Relaxed structures: TaNb7N8

A uniaxial stress strained TaNb7N8 along [001]. Positive strain is tensile. Indices refer to the conventional cell of the ordered crystal (Fmm2). On the hexagonal axes of the simpler crystal in which Nb and Ta aren't told apart, [001] is of the type <10-10>. The atoms and the rest of the lattice relaxed, so that the only stress is the imposed one.

TaNb7N8 (Fmm2), -1% uniaxial strain along [001], relaxed in PBEsol (VASP):
{"group": "Fmm2", "cell": {"a": 5.887, "b": 11.445, "c": 10.058}, "sites": [["N", "8c", 0, 0.1249, 0.0424], ["N", "8c", 0, 0.1251, 0.5414], ["N", "16e", 0.2485, 0.1247, 0.291], ["Nb", "4a", 0, 0, 0.7082], ["Nb", "8b", 0.25, 0.25, 0.4585], ["Nb", "8c", 0, 0.2495, 0.7085], ["Nb", "8d", 0.2494, 0, 0.4587], ["Ta", "4a", 0, 0, 0.2086]]}

TaNb7N8 (Fmm2), -2% uniaxial strain along [001], relaxed in PBEsol (VASP):
{"group": "Fmm2", "cell": {"a": 5.906, "b": 11.46, "c": 9.956}, "sites": [["N", "8c", 0, 0.1249, 0.0421], ["N", "8c", 0, 0.1251, 0.5412], ["N", "16e", 0.2485, 0.1248, 0.2909], ["Nb", "4a", 0, 0, 0.7084], ["Nb", "8b", 0.25, 0.25, 0.4587], ["Nb", "8c", 0, 0.2495, 0.7087], ["Nb", "8d", 0.2494, 0, 0.4589], ["Ta", "4a", 0, 0, 0.2087]]}

TaNb7N8 (Fmm2), -3% uniaxial strain along [001], relaxed in PBEsol (VASP):
{"group": "Fmm2", "cell": {"a": 5.929, "b": 11.472, "c": 9.854}, "sites": [["N", "8c", 0, 0.1248, 0.0419], ["N", "8c", 0, 0.1251, 0.541], ["N", "16e", 0.2485, 0.1248, 0.2907], ["Nb", "4a", 0, 0, 0.7086], ["Nb", "8b", 0.25, 0.25, 0.4589], ["Nb", "8c", 0, 0.2495, 0.709], ["Nb", "8d", 0.2494, 0, 0.4591], ["Ta", "4a", 0, 0, 0.209]]}

TaNb7N8 (Fmm2), -3% uniaxial strain along [001], other dimensions held, relaxed in PBEsol (VASP):
{"group": "Fmm2", "cell": {"a": 5.866, "b": 11.431, "c": 9.854}, "sites": [["N", "8c", 0, 0.1249, 0.042], ["N", "8c", 0, 0.1251, 0.5411], ["N", "16e", 0.2486, 0.1248, 0.2908], ["Nb", "4a", 0, 0, 0.7085], ["Nb", "8b", 0.25, 0.25, 0.4588], ["Nb", "8c", 0, 0.2495, 0.7088], ["Nb", "8d", 0.2494, 0, 0.459], ["Ta", "4a", 0, 0, 0.2088]]}
